Relaxed structures: Sn3Si4C5Ge2

Hydrostatic pressure was applied to Sn3Si4C5Ge2. The atoms and the lattice relaxed at each pressure.

Sn3Si4C5Ge2 (Cm), unstable to distortion according to a learned potential, relaxed in r2SCAN (VASP):
{"group": "Cm", "cell": {"a": 13.301, "b": 3.178, "c": 10.05, "beta": 92.05}, "sites": [["C", "2a", 0.2343, 0.5, 0.0855], ["C", "2a", 0.3176, 0, 0.8402], ["C", "2a", 0.3439, 0.5, 0.5706], ["C", "2a", 0.3678, 0, 0.3022], ["C", "2a", 0.4732, 0.5, 0.0953], ["Ge", "2a", 0.1122, 0.5, 0.7908], ["Ge", "2a", 0.1421, 0, 0.4136], ["Si", "2a", 0.2241, 0, 0.9809], ["Si", "2a", 0.2946, 0.5, 0.7422], ["Si", "2a", 0.3194, 0, 0.4691], ["Si", "2a", 0.3575, 0.5, 0.2056], ["Sn", "2a", 0.0141, 0, 0.599], ["Sn", "2a", 0.0872, 0.5, 0.2082], ["Sn", "2a", 0.4618, 0, 0.9469]]}

Sn3Si4C5Ge2 (Cm), unstable to distortion according to a learned potential, relaxed in PBE (GPAW):
{"group": "Cm", "cell": {"a": 13.544, "b": 3.181, "c": 10.163, "beta": 92.28}, "sites": [["C", "2a", 0.2365, 0.5, 0.0836], ["C", "2a", 0.3168, 0, 0.8383], ["C", "2a", 0.3441, 0.5, 0.5703], ["C", "2a", 0.3647, 0, 0.302], ["C", "2a", 0.4722, 0.5, 0.0961], ["Ge", "2a", 0.1132, 0.5, 0.7965], ["Ge", "2a", 0.1431, 0, 0.418], ["Si", "2a", 0.2252, 0, 0.9791], ["Si", "2a", 0.2945, 0.5, 0.7403], ["Si", "2a", 0.3211, 0, 0.4693], ["Si", "2a", 0.3572, 0.5, 0.2052], ["Sn", "2a", 0.0127, 0, 0.6024], ["Sn", "2a", 0.0892, 0.5, 0.2025], ["Sn", "2a", 0.4596, 0, 0.9465]]}

Sn3Si4C5Ge2 (Cm), at 1.5 GPa, relaxed in r2SCAN (VASP):
{"group": "Cm", "cell": {"a": 13.209, "b": 3.168, "c": 10.014, "beta": 91.96}, "sites": [["C", "2a", 0.2333, 0.5, 0.0864], ["C", "2a", 0.3175, 0, 0.8405], ["C", "2a", 0.3445, 0.5, 0.5706], ["C", "2a", 0.3697, 0, 0.302], ["C", "2a", 0.4735, 0.5, 0.0946], ["Ge", "2a", 0.1123, 0.5, 0.7901], ["Ge", "2a", 0.1424, 0, 0.4133], ["Si", "2a", 0.2231, 0, 0.9814], ["Si", "2a", 0.2945, 0.5, 0.7423], ["Si", "2a", 0.3199, 0, 0.4689], ["Si", "2a", 0.3573, 0.5, 0.2051], ["Sn", "2a", 0.0147, 0, 0.599], ["Sn", "2a", 0.0852, 0.5, 0.2095], ["Sn", "2a", 0.4621, 0, 0.9463]]}

Sn3Si4C5Ge2 (Cm), at 1.5 GPa, relaxed in PBE (GPAW):
{"group": "Cm", "cell": {"a": 13.413, "b": 3.175, "c": 10.111, "beta": 92.21}, "sites": [["C", "2a", 0.235, 0.5, 0.0848], ["C", "2a", 0.3168, 0, 0.8392], ["C", "2a", 0.3444, 0.5, 0.5704], ["C", "2a", 0.3669, 0, 0.302], ["C", "2a", 0.473, 0.5, 0.0956], ["Ge", "2a", 0.1131, 0.5, 0.7943], ["Ge", "2a", 0.1429, 0, 0.4164], ["Si", "2a", 0.2239, 0, 0.9798], ["Si", "2a", 0.2944, 0.5, 0.7408], ["Si", "2a", 0.321, 0, 0.4692], ["Si", "2a", 0.3573, 0.5, 0.2049], ["Sn", "2a", 0.0134, 0, 0.6015], ["Sn", "2a", 0.0875, 0.5, 0.2049], ["Sn", "2a", 0.4604, 0, 0.946]]}

Sn3Si4C5Ge2 (Cm), at 3 GPa, relaxed in r2SCAN (VASP):
{"group": "Cm", "cell": {"a": 13.124, "b": 3.158, "c": 9.982, "beta": 91.83}, "sites": [["C", "2a", 0.2323, 0.5, 0.0873], ["C", "2a", 0.3174, 0, 0.8408], ["C", "2a", 0.345, 0.5, 0.5706], ["C", "2a", 0.3715, 0, 0.3017], ["C", "2a", 0.4735, 0.5, 0.0939], ["Ge", "2a", 0.1124, 0.5, 0.7894], ["Ge", "2a", 0.1429, 0, 0.413], ["Si", "2a", 0.2222, 0, 0.9819], ["Si", "2a", 0.2945, 0.5, 0.7424], ["Si", "2a", 0.3206, 0, 0.4687], ["Si", "2a", 0.357, 0.5, 0.2044], ["Sn", "2a", 0.0153, 0, 0.5992], ["Sn", "2a", 0.0831, 0.5, 0.2109], ["Sn", "2a", 0.4623, 0, 0.9458]]}

Sn3Si4C5Ge2 (Cm), at 3 GPa, relaxed in PBE (GPAW):
{"group": "Cm", "cell": {"a": 13.291, "b": 3.169, "c": 10.067, "beta": 92.06}, "sites": [["C", "2a", 0.2335, 0.5, 0.0861], ["C", "2a", 0.3168, 0, 0.8399], ["C", "2a", 0.345, 0.5, 0.5705], ["C", "2a", 0.3694, 0, 0.3018], ["C", "2a", 0.4733, 0.5, 0.0947], ["Ge", "2a", 0.113, 0.5, 0.7925], ["Ge", "2a", 0.143, 0, 0.4152], ["Si", "2a", 0.2225, 0, 0.9806], ["Si", "2a", 0.2946, 0.5, 0.7413], ["Si", "2a", 0.3213, 0, 0.4691], ["Si", "2a", 0.357, 0.5, 0.2044], ["Sn", "2a", 0.0142, 0, 0.6008], ["Sn", "2a", 0.0854, 0.5, 0.2073], ["Sn", "2a", 0.4609, 0, 0.9457]]}

Sn3Si4C5Ge2 (Cm), at 4.5 GPa, relaxed in r2SCAN (VASP):
{"group": "Cm", "cell": {"a": 13.047, "b": 3.149, "c": 9.951, "beta": 91.72}, "sites": [["C", "2a", 0.2312, 0.5, 0.0881], ["C", "2a", 0.3173, 0, 0.841], ["C", "2a", 0.3456, 0.5, 0.5706], ["C", "2a", 0.3733, 0, 0.3013], ["C", "2a", 0.4735, 0.5, 0.0931], ["Ge", "2a", 0.1125, 0.5, 0.7889], ["Ge", "2a", 0.1435, 0, 0.4128], ["Si", "2a", 0.2213, 0, 0.9825], ["Si", "2a", 0.2945, 0.5, 0.7424], ["Si", "2a", 0.3213, 0, 0.4685], ["Si", "2a", 0.3566, 0.5, 0.2038], ["Sn", "2a", 0.0159, 0, 0.5994], ["Sn", "2a", 0.081, 0.5, 0.2122], ["Sn", "2a", 0.4624, 0, 0.9453]]}

Sn3Si4C5Ge2 (Cm), at 4.5 GPa, relaxed in PBE (GPAW):
{"group": "Cm", "cell": {"a": 13.186, "b": 3.162, "c": 10.029, "beta": 91.87}, "sites": [["C", "2a", 0.2321, 0.5, 0.0873], ["C", "2a", 0.3168, 0, 0.8405], ["C", "2a", 0.3457, 0.5, 0.5705], ["C", "2a", 0.3717, 0, 0.3015], ["C", "2a", 0.4734, 0.5, 0.0937], ["Ge", "2a", 0.113, 0.5, 0.7914], ["Ge", "2a", 0.1435, 0, 0.4142], ["Si", "2a", 0.2212, 0, 0.9814], ["Si", "2a", 0.2948, 0.5, 0.7417], ["Si", "2a", 0.3219, 0, 0.4689], ["Si", "2a", 0.3566, 0.5, 0.2037], ["Sn", "2a", 0.0151, 0, 0.6006], ["Sn", "2a", 0.0828, 0.5, 0.2093], ["Sn", "2a", 0.4613, 0, 0.9452]]}
